Relaxed structures: W4STe7

In W4STe7, one Te atom in 28 (site 1 of 7) was replaced by As, Sb or I. All runs used one cell of 48 atoms, in which the atoms and the lattice relaxed.

W4STe7 (P3m1), relaxed in r2SCAN+rVV10:
{"group": "P3m1", "cell": {"a": 3.487, "c": 28.015}, "sites": [["S", "1a", 0, 0, 0.5638], ["Te", "1a", 0, 0, 0.0618], ["Te", "1a", 0, 0, 0.1917], ["Te", "1a", 0, 0, 0.6806], ["Te", "1c", "2/3", "1/3", 0.317], ["Te", "1c", "2/3", "1/3", 0.4469], ["Te", "1c", "2/3", "1/3", 0.8067], ["Te", "1c", "2/3", "1/3", 0.9366], ["W", "1a", 0, 0, 0.3819], ["W", "1a", 0, 0, 0.8716], ["W", "1c", "2/3", "1/3", 0.1267], ["W", "1c", "2/3", "1/3", 0.6149]]}

W4STe7 (P3m1), relaxed in rVV10:
{"group": "P3m1", "cell": {"a": 3.545, "c": 28.088}, "sites": [["S", "1a", 0, 0, 0.5629], ["Te", "1a", 0, 0, 0.061], ["Te", "1a", 0, 0, 0.1928], ["Te", "1a", 0, 0, 0.681], ["Te", "1c", "2/3", "1/3", 0.3165], ["Te", "1c", "2/3", "1/3", 0.4483], ["Te", "1c", "2/3", "1/3", 0.8054], ["Te", "1c", "2/3", "1/3", 0.9373], ["W", "1a", 0, 0, 0.3823], ["W", "1a", 0, 0, 0.8713], ["W", "1c", "2/3", "1/3", 0.1268], ["W", "1c", "2/3", "1/3", 0.6143]]}

As substituting for Te (site 1 of 7) in W4STe7 (P3m1), 1 in 28, spin-polarized, relaxed in r2SCAN+rVV10:
{"group": "P3m1", "cell": {"a": 6.964, "c": 27.921}, "sites": [["As", "1a", 0, 0, 0.4445], ["S", "1c", "2/3", "1/3", 0.5622], ["S", "3d", 0.1662, 0.3324, 0.5621], ["Te", "1a", 0, 0, 0.3146], ["Te", "1a", 0, 0, 0.8058], ["Te", "1a", 0, 0, 0.9364], ["Te", "1c", "2/3", "1/3", 0.0621], ["Te", "1c", "2/3", "1/3", 0.1928], ["Te", "1c", "2/3", "1/3", 0.6792], ["Te", "3d", 0, 0.5, 0.9364], ["Te", "3d", 0.0012, 0.5006, 0.3199], ["Te", "3d", 0.0029, 0.5014, 0.4483], ["Te", "3d", 0.1666, 0.3333, 0.0622], ["Te", "3d", 0.1668, 0.3335, 0.6793], ["Te", "3d", 0.1669, 0.3337, 0.1926], ["Te", "3d", 0.5, 0, 0.8059], ["W", "1a", 0, 0, 0.1274], ["W", "1a", 0, 0, 0.6133], ["W", "1c", "2/3", "1/3", 0.3841], ["W", "1c", "2/3", "1/3", 0.8711], ["W", "3d", 0.0003, 0.5002, 0.6132], ["W", "3d", 0.1568, 0.3136, 0.384], ["W", "3d", 0.1666, 0.3333, 0.871], ["W", "3d", 0.5002, 0.0005, 0.1273]]}

As substituting for Te (site 1 of 7) in W4STe7 (P3m1), 1 in 28, spin-polarized, relaxed in rVV10:
{"group": "P3m1", "cell": {"a": 7.076, "c": 28.02}, "sites": [["As", "1a", 0, 0, 0.4458], ["S", "1c", "2/3", "1/3", 0.5616], ["S", "3d", 0.1662, 0.3324, 0.5615], ["Te", "1a", 0, 0, 0.3138], ["Te", "1a", 0, 0, 0.8048], ["Te", "1a", 0, 0, 0.9371], ["Te", "1c", "2/3", "1/3", 0.0611], ["Te", "1c", "2/3", "1/3", 0.1938], ["Te", "1c", "2/3", "1/3", 0.6799], ["Te", "3d", 0, 0.5, 0.9371], ["Te", "3d", 0.0014, 0.5007, 0.3192], ["Te", "3d", 0.0028, 0.5014, 0.4494], ["Te", "3d", 0.1666, 0.3333, 0.0613], ["Te", "3d", 0.1667, 0.3335, 0.6801], ["Te", "3d", 0.1669, 0.3338, 0.1935], ["Te", "3d", 0.5, 0, 0.8048], ["W", "1a", 0, 0, 0.1274], ["W", "1a", 0, 0, 0.6131], ["W", "1c", "2/3", "1/3", 0.3843], ["W", "1c", "2/3", "1/3", 0.8709], ["W", "3d", 0.0003, 0.5002, 0.6129], ["W", "3d", 0.1566, 0.3132, 0.3842], ["W", "3d", 0.1667, 0.3334, 0.8709], ["W", "3d", 0.5003, 0.0006, 0.1273]]}

Sb substituting for Te (site 1 of 7) in W4STe7 (P3m1), 1 in 28, relaxed in r2SCAN+rVV10:
{"group": "P3m1", "cell": {"a": 6.966, "c": 28.011}, "sites": [["S", "1c", "2/3", "1/3", 0.5633], ["S", "3d", 0.1664, 0.3328, 0.5633], ["Sb", "1a", 0, 0, 0.4514], ["Te", "1a", 0, 0, 0.3158], ["Te", "1a", 0, 0, 0.8065], ["Te", "1a", 0, 0, 0.9365], ["Te", "1c", "2/3", "1/3", 0.0618], ["Te", "1c", "2/3", "1/3", 0.1919], ["Te", "1c", "2/3", "1/3", 0.6799], ["Te", "3d", 0, 0.5, 0.9365], ["Te", "3d", 0.0008, 0.5004, 0.447], ["Te", "3d", 0.001, 0.5005, 0.3177], ["Te", "3d", 0.1666, 0.3333, 0.0618], ["Te", "3d", 0.1667, 0.3335, 0.6801], ["Te", "3d", 0.1667, 0.3335, 0.1919], ["Te", "3d", 0.5, 0, 0.8065], ["W", "1a", 0, 0, 0.1268], ["W", "1a", 0, 0, 0.6143], ["W", "1c", "2/3", "1/3", 0.3824], ["W", "1c", "2/3", "1/3", 0.8714], ["W", "3d", 0.0004, 0.5002, 0.6142], ["W", "3d", 0.1626, 0.3252, 0.3822], ["W", "3d", 0.1667, 0.3334, 0.8714], ["W", "3d", 0.5, 0.0001, 0.1267]]}

Sb substituting for Te (site 1 of 7) in W4STe7 (P3m1), 1 in 28, relaxed in rVV10:
{"group": "P3m1", "cell": {"a": 7.08, "c": 28.104}, "sites": [["S", "1c", "2/3", "1/3", 0.5628], ["S", "3d", 0.1664, 0.3327, 0.5628], ["Sb", "1a", 0, 0, 0.453], ["Te", "1a", 0, 0, 0.315], ["Te", "1a", 0, 0, 0.8052], ["Te", "1a", 0, 0, 0.9371], ["Te", "1c", "2/3", "1/3", 0.0608], ["Te", "1c", "2/3", "1/3", 0.1929], ["Te", "1c", "2/3", "1/3", 0.6807], ["Te", "3d", 0, 0.5, 0.9371], ["Te", "3d", 0.0008, 0.5004, 0.4481], ["Te", "3d", 0.0013, 0.5006, 0.3171], ["Te", "3d", 0.1667, 0.3333, 0.0609], ["Te", "3d", 0.1667, 0.3335, 0.6809], ["Te", "3d", 0.1668, 0.3335, 0.1928], ["Te", "3d", 0.5, 0, 0.8052], ["W", "1a", 0, 0, 0.1268], ["W", "1a", 0, 0, 0.6141], ["W", "1c", "2/3", "1/3", 0.3827], ["W", "1c", "2/3", "1/3", 0.8711], ["W", "3d", 0.0004, 0.5002, 0.6139], ["W", "3d", 0.162, 0.3241, 0.3825], ["W", "3d", "1/6", 0.3333, 0.8711], ["W", "3d", 0.5002, 0.0003, 0.1268]]}

I substituting for Te (site 1 of 7) in W4STe7 (P3m1), 1 in 28, relaxed in r2SCAN+rVV10:
{"group": "P3m1", "cell": {"a": 6.986, "c": 27.891}, "sites": [["I", "1a", 0, 0, 0.4477], ["S", "1c", "2/3", "1/3", 0.5625], ["S", "3d", 0.1666, 0.3333, 0.5625], ["Te", "1a", 0, 0, 0.3207], ["Te", "1a", 0, 0, 0.8057], ["Te", "1a", 0, 0, 0.9361], ["Te", "1c", "2/3", "1/3", 0.0619], ["Te", "1c", "2/3", "1/3", 0.1923], ["Te", "1c", "2/3", "1/3", 0.6791], ["Te", "3d", 0.1666, 0.3332, 0.1923], ["Te", "3d", "1/6", 0.3333, 0.062], ["Te", "3d", 0.1667, 0.3334, 0.6789], ["Te", "3d", 0.5, 0, 0.8057], ["Te", "3d", 0.5, 0, 0.936], ["Te", "3d", 0.5003, 0.0007, 0.3175], ["Te", "3d", 0.5013, 0.0027, 0.4499], ["W", "1a", 0, 0, 0.1272], ["W", "1a", 0, 0, 0.6132], ["W", "1c", "2/3", "1/3", 0.3834], ["W", "1c", "2/3", "1/3", 0.8709], ["W", "3d", 0.1666, 0.3333, 0.8709], ["W", "3d", 0.1738, 0.3475, 0.3836], ["W", "3d", 0.5, 0.0001, 0.1272], ["W", "3d", 0.5005, 0.001, 0.6132]]}

I substituting for Te (site 1 of 7) in W4STe7 (P3m1), 1 in 28, relaxed in rVV10:
{"group": "P3m1", "cell": {"a": 7.098, "c": 28.005}, "sites": [["I", "1a", 0, 0, 0.4484], ["S", "1c", "2/3", "1/3", 0.5622], ["S", "3d", 0.1667, 0.3333, 0.5622], ["Te", "1a", 0, 0, 0.3201], ["Te", "1a", 0, 0, 0.8047], ["Te", "1a", 0, 0, 0.9369], ["Te", "1c", "2/3", "1/3", 0.061], ["Te", "1c", "2/3", "1/3", 0.1931], ["Te", "1c", "2/3", "1/3", 0.6801], ["Te", "3d", 0.1666, 0.3332, 0.1931], ["Te", "3d", 0.1667, 0.3333, 0.061], ["Te", "3d", 0.1667, 0.3334, 0.6799], ["Te", "3d", 0.5, 0, 0.8047], ["Te", "3d", 0.5, 0, 0.9368], ["Te", "3d", 0.5004, 0.0009, 0.3164], ["Te", "3d", 0.5014, 0.0027, 0.4509], ["W", "1a", 0, 0, 0.1271], ["W", "1a", 0, 0, 0.6132], ["W", "1c", "2/3", "1/3", 0.3834], ["W", "1c", "2/3", "1/3", 0.8708], ["W", "3d", 0.1666, 0.3332, 0.8708], ["W", "3d", 0.1745, 0.349, 0.3836], ["W", "3d", 0.5, 0.0001, 0.1271], ["W", "3d", 0.5005, 0.0011, 0.6133]]}
